Relaxed structures: LaCo2SiGe

In LaCo2SiGe, every Ge atom was replaced by As, Sn or Pb. Each began in the structure of LaCo2SiGe, and the atoms and the lattice relaxed within its symmetry.

LaCo2SiAs (I4mm), spin-polarized, relaxed in PBEsol:
{"group": "I4mm", "cell": {"a": 4.014, "c": 9.935}, "sites": [["As", "2a", 0, 0, 0.6328], ["Co", "4b", 0, 0.5, 0.2536], ["La", "2a", 0, 0, 0.0004], ["Si", "2a", 0, 0, 0.3595]]}

LaCo2SiAs (I4mm), spin-polarized, relaxed in r2SCAN+rVV10:
{"group": "I4mm", "cell": {"a": 4.071, "c": 9.901}, "sites": [["As", "2a", 0, 0, 0.6354], ["Co", "4b", 0, 0.5, 0.2538], ["La", "2a", 0, 0, 0.9999], ["Si", "2a", 0, 0, 0.3571]]}

LaCo2SnSi (I4mm), relaxed in PBEsol:
{"group": "I4mm", "cell": {"a": 4.059, "c": 10.717}, "sites": [["Co", "4b", 0, 0.5, 0.2658], ["La", "2a", 0, 0, 0.9842], ["Si", "2a", 0, 0, 0.3564], ["Sn", "2a", 0, 0, 0.6279]]}

LaCo2SnSi (I4mm), relaxed in r2SCAN+rVV10:
{"group": "I4mm", "cell": {"a": 4.07, "c": 10.838}, "sites": [["Co", "4b", 0, 0.5, 0.2656], ["La", "2a", 0, 0, 0.9842], ["Si", "2a", 0, 0, 0.3552], ["Sn", "2a", 0, 0, 0.6294]]}

LaCo2SnSi (I4mm), relaxed in HSE06:
{"group": "I4mm", "cell": {"a": 4.08, "c": 10.748}, "sites": [["Co", "4b", 0, 0.5, 0.266], ["La", "2a", 0, 0, 0.9841], ["Si", "2a", 0, 0, 0.3537], ["Sn", "2a", 0, 0, 0.6303]]}

LaCo2PbSi (I4mm), relaxed in PBEsol:
{"group": "I4mm", "cell": {"a": 4.059, "c": 11.127}, "sites": [["Co", "4b", 0, 0.5, 0.2706], ["La", "2a", 0, 0, 0.9781], ["Pb", "2a", 0, 0, 0.6262], ["Si", "2a", 0, 0, 0.3545]]}

LaCo2PbSi (I4mm), relaxed in r2SCAN+rVV10:
{"group": "I4mm", "cell": {"a": 4.067, "c": 11.253}, "sites": [["Co", "4b", 0, 0.5, 0.2705], ["La", "2a", 0, 0, 0.9783], ["Pb", "2a", 0, 0, 0.6277], ["Si", "2a", 0, 0, 0.353]]}

LaCo2PbSi (I4mm), relaxed in HSE06:
{"group": "I4mm", "cell": {"a": 4.089, "c": 11.109}, "sites": [["Co", "4b", 0, 0.5, 0.2711], ["La", "2a", 0, 0, 0.9781], ["Pb", "2a", 0, 0, 0.6283], ["Si", "2a", 0, 0, 0.3514]]}

LaCo2SnSi (I4mm), held on the lattice of LaCo2SiGe, relaxed in r2SCAN:
{"group": "I4mm", "cell": {"a": 3.98, "c": 10.422}, "sites": [["Co", "4b", 0, 0.5, 0.2648], ["La", "2a", 0, 0, 0.9863], ["Si", "2a", 0, 0, 0.3584], ["Sn", "2a", 0, 0, 0.6257]]}

LaCo2SnSi (I4mm), held on the lattice of LaCo2SiGe, relaxed in PBEsol:
{"group": "I4mm", "cell": {"a": 3.964, "c": 10.214}, "sites": [["Co", "4b", 0, 0.5, 0.2647], ["La", "2a", 0, 0, 0.9871], ["Si", "2a", 0, 0, 0.3594], ["Sn", "2a", 0, 0, 0.6241]]}

LaCo2SnSi (I4mm), held on the lattice of LaCo2SiGe, relaxed in r2SCAN+rVV10:
{"group": "I4mm", "cell": {"a": 3.969, "c": 10.367}, "sites": [["Co", "4b", 0, 0.5, 0.2646], ["La", "2a", 0, 0, 0.9867], ["Si", "2a", 0, 0, 0.3588], ["Sn", "2a", 0, 0, 0.6253]]}

LaCo2SnSi (I4mm), held on the lattice of LaCo2SiGe, relaxed in HSE06:
{"group": "I4mm", "cell": {"a": 3.979, "c": 10.259}, "sites": [["Co", "4b", 0, 0.5, 0.2648], ["La", "2a", 0, 0, 0.9871], ["Si", "2a", 0, 0, 0.3572], ["Sn", "2a", 0, 0, 0.6261]]}
